Relaxed structures: TiW

In TiW, every Ti atom was replaced by Nb, Mo, Hf or Ta. Each began in the structure of TiW, and the atoms and the lattice relaxed within its symmetry.

TiW (P4/mmm), spin-polarized, unstable to distortion according to a learned potential, relaxed in PBEsol (GPAW):
{"group": "P4/mmm", "cell": {"a": 2.644, "c": 4.573}, "sites": [["Ti", "1a", 0, 0, 0], ["W", "1d", 0.5, 0.5, 0.5]]}

TiW (P4/mmm), spin-polarized, unstable to distortion according to a learned potential, relaxed in PBE (VASP):
{"group": "P4/mmm", "cell": {"a": 2.663, "c": 4.623}, "sites": [["Ti", "1a", 0, 0, 0], ["W", "1d", 0.5, 0.5, 0.5]]}

TiW (P4/mmm), spin-polarized, unstable to distortion according to a learned potential, relaxed in r2SCAN (VASP) (doubtful):
{"group": "P4/mmm", "cell": {"a": 2.651, "c": 4.642}, "sites": [["Ti", "1a", 0, 0, 0], ["W", "1d", 0.5, 0.5, 0.5]]}

TiW (P4/mmm), spin-polarized, unstable to distortion according to a learned potential, relaxed in AM05 (SIESTA):
{"group": "P4/mmm", "cell": {"a": 2.648, "c": 4.577}, "sites": [["Ti", "1a", 0, 0, 0], ["W", "1d", 0.5, 0.5, 0.5]]}

NbW (P4/mmm), unstable to distortion according to a learned potential, relaxed in PBEsol (GPAW):
{"group": "P4/mmm", "cell": {"a": 2.667, "c": 4.729}, "sites": [["Nb", "1a", 0, 0, 0], ["W", "1d", 0.5, 0.5, 0.5]]}

NbW (P4/mmm), unstable to distortion according to a learned potential, relaxed in PBE (VASP):
{"group": "P4/mmm", "cell": {"a": 2.695, "c": 4.786}, "sites": [["Nb", "1a", 0, 0, 0], ["W", "1d", 0.5, 0.5, 0.5]]}

NbW (P4/mmm), unstable to distortion according to a learned potential, relaxed in AM05 (SIESTA):
{"group": "P4/mmm", "cell": {"a": 2.672, "c": 4.728}, "sites": [["Nb", "1a", 0, 0, 0], ["W", "1d", 0.5, 0.5, 0.5]]}

MoW (P4/mmm), unstable to distortion according to a learned potential, relaxed in PBEsol (GPAW):
{"group": "P4/mmm", "cell": {"a": 2.641, "c": 4.543}, "sites": [["Mo", "1a", 0, 0, 0], ["W", "1d", 0.5, 0.5, 0.5]]}

MoW (P4/mmm), unstable to distortion according to a learned potential, relaxed in PBE (VASP):
{"group": "P4/mmm", "cell": {"a": 2.653, "c": 4.608}, "sites": [["Mo", "1a", 0, 0, 0], ["W", "1d", 0.5, 0.5, 0.5]]}

MoW (P4/mmm), unstable to distortion according to a learned potential, relaxed in AM05 (SIESTA):
{"group": "P4/mmm", "cell": {"a": 2.644, "c": 4.539}, "sites": [["Mo", "1a", 0, 0, 0], ["W", "1d", 0.5, 0.5, 0.5]]}

HfW (P4/mmm), unstable to distortion according to a learned potential, relaxed in PBEsol (GPAW):
{"group": "P4/mmm", "cell": {"a": 2.792, "c": 4.667}, "sites": [["Hf", "1a", 0, 0, 0], ["W", "1d", 0.5, 0.5, 0.5]]}

HfW (P4/mmm), unstable to distortion according to a learned potential, relaxed in PBE (VASP):
{"group": "P4/mmm", "cell": {"a": 2.822, "c": 4.685}, "sites": [["Hf", "1a", 0, 0, 0], ["W", "1d", 0.5, 0.5, 0.5]]}

HfW (P4/mmm), unstable to distortion according to a learned potential, relaxed in AM05 (SIESTA):
{"group": "P4/mmm", "cell": {"a": 2.784, "c": 4.691}, "sites": [["Hf", "1a", 0, 0, 0], ["W", "1d", 0.5, 0.5, 0.5]]}

TaW (P4/mmm), unstable to distortion according to a learned potential, relaxed in PBEsol (GPAW):
{"group": "P4/mmm", "cell": {"a": 2.693, "c": 4.668}, "sites": [["Ta", "1a", 0, 0, 0], ["W", "1d", 0.5, 0.5, 0.5]]}

TaW (P4/mmm), unstable to distortion according to a learned potential, relaxed in PBE (VASP):
{"group": "P4/mmm", "cell": {"a": 2.713, "c": 4.713}, "sites": [["Ta", "1a", 0, 0, 0], ["W", "1d", 0.5, 0.5, 0.5]]}

TaW (P4/mmm), unstable to distortion according to a learned potential, relaxed in r2SCAN (VASP):
{"group": "P4/mmm", "cell": {"a": 2.696, "c": 4.713}, "sites": [["Ta", "1a", 0, 0, 0], ["W", "1d", 0.5, 0.5, 0.5]]}

TaW (P4/mmm), unstable to distortion according to a learned potential, relaxed in AM05 (SIESTA):
{"group": "P4/mmm", "cell": {"a": 2.693, "c": 4.667}, "sites": [["Ta", "1a", 0, 0, 0], ["W", "1d", 0.5, 0.5, 0.5]]}

HfW (P4/mmm), held on the lattice of TiW, relaxed in PBEsol (GPAW):
{"group": "P4/mmm", "cell": {"a": 2.644, "c": 4.573}, "sites": [["Hf", "1a", 0, 0, 0], ["W", "1d", 0.5, 0.5, 0.5]]}

HfW (P4/mmm), held on the lattice of TiW, relaxed in PBE (VASP):
{"group": "P4/mmm", "cell": {"a": 2.663, "c": 4.623}, "sites": [["Hf", "1a", 0, 0, 0], ["W", "1d", 0.5, 0.5, 0.5]]}

HfW (P4/mmm), held on the lattice of TiW, relaxed in AM05 (SIESTA):
{"group": "P4/mmm", "cell": {"a": 2.648, "c": 4.577}, "sites": [["Hf", "1a", 0, 0, 0], ["W", "1d", 0.5, 0.5, 0.5]]}
